Orthorhombic Pd3Cu from first principles

Pd3Cu was derived from Ni3Cu (Cmmm; itself made from Ni by substitution) by replacing Ni by Pd.

Structure relaxed by PBEsol in the program VASP. Relaxed separately: the machine-learned potential PET-OMat-S.

Computing times, on virtual CPUs of a shared server
Method | k-points | One run
PBEsol (VASP) | 9×9×14 | 2.6 min on 2 CPUs
r2SCAN (VASP) | 9×9×14 | 3.9 min on 6 CPUs
PET-OMat-S | n/a | under 1 s on 1 CPU
One run is the wall time to compute the 4-atom cell from scratch, at fixed geometry with those k-points, plus any analysis of its bands, orbitals and charges, which differs between methods.

The density of states is a broadened average over interpolated bands, and can be 20% or more from the value at the Fermi level itself. The Fermi velocity is from interpolated bands, which at times puts it 10 to 20% too low.

Orthorhombic, Cmmm (No. 65), with a = 5.347 Å, b = 7.640 Å, c = 2.710 Å
Pd 4e (1/4, 1/4, 0), 2c (0, 1/2, 1/2)
Cu 2d (0, 0, 1/2)

At 0 K, PET-OMat-S finds no imaginary vibration in a supercell of 64 atoms.

Formation energy (eV/atom): PBEsol gives −0.056, PET-OMat-S gives −0.068
Volume per atom (Å³): PBEsol gives 13.84, PET-OMat-S gives 14.54
Bulk modulus (GPa): PET-OMat-S gives 161
Density of states at E_F (states/eV per atom): PBEsol gives 1.11
Mean Fermi velocity (10⁵ m/s): PBEsol gives 3.3

It has no band gap in PBEsol, and the states at the Fermi level are mainly Pd d. With 12×12×19 k-points in place of 9×9×14, PBEsol gives a mean Fermi velocity of 3.6 × 10⁵ m/s.